Relaxed structures: MgCd4Se2Te3

One point defect at a time was put into MgCd4Se2Te3: Se vacancy (site 2 of 2); Cd vacancy (next to 4 Te); Cd vacancy (next to 3 Se and 1 Te). The perfect cell has 30 atoms. Its lattice was held, and the atoms relaxed.

MgCd4Se2Te3 (Cm), relaxed in r2SCAN:
{"group": "Cm", "cell": {"a": 7.803, "b": 4.505, "c": 18.557, "beta": 98.06}, "sites": [["Cd", "2a", 0.0987, 0.5, 0.7961], ["Cd", "2a", 0.1953, 0, 0.5857], ["Cd", "2a", 0.2998, 0.5, 0.3997], ["Cd", "2a", 0.4043, 0, 0.2126], ["Mg", "2a", 0.0019, 0, 0.0059], ["Se", "2a", 0.1469, 0, 0.4412], ["Se", "2a", 0.2517, 0.5, 0.2548], ["Te", "2a", 0.0476, 0.5, 0.6424], ["Te", "2a", 0.3526, 0, 0.0579], ["Te", "2a", 0.4512, 0.5, 0.8536]]}

MgCd4Se2Te3 (Cm), relaxed in PBEsol:
{"group": "Cm", "cell": {"a": 7.735, "b": 4.466, "c": 18.414, "beta": 98.05}, "sites": [["Cd", "2a", 0.0984, 0.5, 0.7954], ["Cd", "2a", 0.1954, 0, 0.5858], ["Cd", "2a", 0.2998, 0.5, 0.4001], ["Cd", "2a", 0.4046, 0, 0.2131], ["Mg", "2a", 0.0017, 0, 0.0054], ["Se", "2a", 0.1469, 0, 0.4414], ["Se", "2a", 0.2519, 0.5, 0.2552], ["Te", "2a", 0.0476, 0.5, 0.6422], ["Te", "2a", 0.3529, 0, 0.0589], ["Te", "2a", 0.4508, 0.5, 0.8526]]}

A neutral Se vacancy (site 2 of 2) in MgCd4Se2Te3 (Cm), 30-atom cell, relaxed in r2SCAN:
29
Lattice="-6.7577 -3.9016 0 6.7577 -3.9016 0 2.2526 1.3005 18.3738" pbc="T T T"
Mg -2.099 -3.813 0.08
Mg 0.048 -7.679 0.242
Mg 2.384 -3.922 0.242
Te 2.367 -1.234 1.032
Te 0.079 -5.072 1.295
Te -2.1 -1.297 1.295
Cd -3.841 -4.819 3.747
Cd -0.078 -4.741 4.219
Cd -1.892 -1.599 4.219
Se 2.301 -6.352 4.713
Se 4.66 -2.635 4.713
Cd -0.284 -2.765 6.675
Cd -4.665 -2.708 7.377
Cd 4.332 -2.686 7.377
Se 1.987 -3.938 7.955
Se -0.164 -0.212 7.955
Se -2.383 -3.977 8.075
Cd 2.083 -3.919 10.634
Cd -0.1 -0.138 10.634
Cd -2.318 -3.939 10.737
Te -0.087 -5.316 11.758
Te 4.363 -5.22 11.758
Te 2.172 -1.347 11.794
Cd -0.001 -5.239 14.602
Cd 4.473 -5.185 14.602
Cd 2.272 -1.289 14.645
Te -0.005 -2.604 15.655
Te 2.25 -6.487 15.774
Te 4.517 -2.61 15.774

A neutral Se vacancy (site 2 of 2) in MgCd4Se2Te3 (Cm), 30-atom cell, relaxed in PBEsol:
29
Lattice="-6.6984 -3.8673 0 6.6984 -3.8673 0 2.2328 1.2891 18.2323" pbc="T T T"
Mg -2.059 -3.767 0.063
Mg 0.048 -7.594 0.244
Mg 2.378 -3.897 0.244
Te -4.339 -5.083 1.015
Te 0.085 -5.012 1.328
Te -2.065 -1.288 1.328
Cd -3.779 -4.76 3.703
Cd -0.089 -4.669 4.219
Cd -1.855 -1.61 4.219
Se 2.283 -6.279 4.676
Se 4.635 -2.618 4.676
Cd -0.286 -2.743 6.653
Cd -4.629 -2.693 7.309
Cd 4.284 -2.663 7.309
Se 1.961 -3.908 7.891
Se -0.171 -0.215 7.891
Se -2.368 -3.945 8.017
Cd 2.06 -3.886 10.549
Cd -0.102 -0.141 10.549
Cd -2.3 -3.906 10.657
Te -0.089 -5.276 11.66
Te 4.317 -5.174 11.66
Te 2.151 -1.337 11.697
Cd -0.011 -5.203 14.476
Cd 4.42 -5.143 14.476
Cd 2.244 -1.283 14.521
Te -0.016 -2.587 15.505
Te 2.22 -6.436 15.638
Te 4.468 -2.594 15.638

A neutral Cd vacancy (next to 4 Te) in MgCd4Se2Te3 (Cm), 30-atom cell, spin-polarized, relaxed in r2SCAN:
29
Lattice="-6.7577 -3.9016 0 6.7577 -3.9016 0 2.2526 1.3005 18.3738" pbc="T T T"
Mg -2.251 -3.916 0.016
Mg 2.263 -3.895 0.014
Mg 6.746 -3.893 0.016
Te 0.01 -5.196 1.024
Te -2.253 -1.312 1.019
Te 2.243 -1.295 1.019
Cd 0.001 -5.201 3.873
Cd -2.255 -1.306 3.866
Cd 2.246 -1.3 3.866
Se -4.506 -2.604 4.681
Se -0.003 -2.6 4.681
Se 4.501 -2.603 4.67
Cd 4.505 -2.601 7.345
Cd -4.507 -2.601 7.354
Cd -0.001 -2.602 7.354
Se -2.251 -3.906 8.142
Se 2.25 -3.903 8.141
Se 6.755 -3.898 8.142
Cd -2.156 -3.958 10.812
Cd 2.162 -3.954 10.811
Cd 6.757 -3.789 10.812
Te -2.252 -1.302 11.842
Te 2.252 -1.299 11.842
Te 0.003 -5.2 12.077
Cd -2.25 -1.299 14.738
Cd 2.255 -1.299 14.738
Te 2.05 -6.383 15.586
Te 0.002 -2.837 15.586
Te 4.713 -2.481 15.584

A neutral Cd vacancy (next to 4 Te) in MgCd4Se2Te3 (Cm), 30-atom cell, spin-polarized, relaxed in PBEsol:
29
Lattice="-6.6984 -3.8673 0 6.6984 -3.8673 0 2.2328 1.2891 18.2323" pbc="T T T"
Te 0.011 -5.15 1.016
Te -2.233 -1.301 1.011
Te 2.222 -1.283 1.011
Cd 0.002 -5.155 3.838
Cd -2.235 -1.295 3.832
Cd 2.227 -1.288 3.832
Se 4.461 -2.581 4.64
Se -4.466 -2.581 4.652
Se -0.002 -2.577 4.652
Cd -4.465 -2.579 7.308
Cd 0 -2.577 7.308
Cd 4.465 -2.579 7.298
Se -2.228 -3.872 8.101
Se 2.229 -3.87 8.1
Se 6.697 -3.861 8.101
Cd -2.132 -3.927 10.753
Cd 2.134 -3.924 10.752
Cd 6.697 -3.75 10.753
Te -2.233 -1.291 11.767
Te 2.231 -1.288 11.767
Te 0.002 -5.155 12.045
Cd -2.23 -1.288 14.643
Cd 2.235 -1.287 14.643
Te 1.981 -6.298 15.407
Te 0.002 -2.871 15.407
Te 4.721 -2.431 15.407
Mg 2.22 -6.437 18.204
Mg 0.001 -2.593 18.204
Mg 4.478 -2.571 18.204

A neutral Cd vacancy (next to 3 Se and 1 Te) in MgCd4Se2Te3 (Cm), 30-atom cell, spin-polarized, relaxed in r2SCAN:
29
Lattice="-6.7577 -3.9016 0 6.7577 -3.9016 0 2.2526 1.3005 18.3738" pbc="T T T"
Mg 0.023 -7.769 0.228
Mg -2.211 -3.899 0.228
Mg 2.258 -3.899 0.197
Te 4.522 -5.186 1.079
Te 2.275 -1.294 1.079
Te 0.032 -5.184 1.225
Cd 4.489 -5.18 3.98
Cd 2.263 -1.326 3.98
Se -4.486 -2.629 4.593
Se -0.015 -2.57 4.593
Se 4.508 -2.599 4.603
Cd 2.216 -6.504 7.212
Cd -0.019 -2.632 7.212
Cd 4.489 -2.61 7.214
Se -2.278 -3.911 8.071
Se 2.231 -3.914 8.084
Se -0.02 -0.017 8.071
Cd -2.264 -3.905 10.699
Cd 2.245 -3.906 10.714
Cd -0.008 -0.008 10.699
Te -0.014 -5.21 11.812
Te -2.258 -1.309 11.817
Te 2.243 -1.301 11.817
Cd 0.007 -5.198 14.644
Cd -2.236 -1.305 14.651
Cd 2.257 -1.284 14.651
Te 2.26 -6.482 15.738
Te 0.021 -2.605 15.738
Te 4.503 -2.602 15.719

A neutral Cd vacancy (next to 3 Se and 1 Te) in MgCd4Se2Te3 (Cm), 30-atom cell, spin-polarized, relaxed in PBEsol (doubtful):
29
Lattice="-6.6984 -3.8673 0 6.6984 -3.8673 0 2.2328 1.2891 18.2323" pbc="T T T"
Mg 0.005 -7.589 0.247
Mg -2.104 -3.936 0.247
Mg 2.114 -3.936 0.249
Te -2.228 -1.286 1.042
Te 2.238 -1.286 1.042
Te 0.004 -5.154 1.541
Cd -2.233 -1.291 3.921
Cd 2.231 -1.288 3.921
Se -4.462 -2.582 4.53
Se -0.001 -2.574 4.53
Se 4.453 -2.585 4.533
Cd 2.231 -6.445 7.131
Cd 0 -2.58 7.131
Cd 4.459 -2.582 7.133
Se -2.231 -3.871 7.994
Se 2.225 -3.872 8.006
Se 6.696 -3.864 7.994
Cd -2.235 -3.868 10.605
Cd 2.23 -3.869 10.621
Cd -0.002 -0.001 10.605
Te -0.007 -5.161 11.717
Te -2.23 -1.293 11.716
Te 2.231 -1.285 11.716
Cd 0 -5.157 14.53
Cd -2.229 -1.288 14.529
Cd 2.236 -1.286 14.529
Te 2.235 -6.434 15.604
Te 0.011 -2.582 15.604
Te 4.458 -2.582 15.607
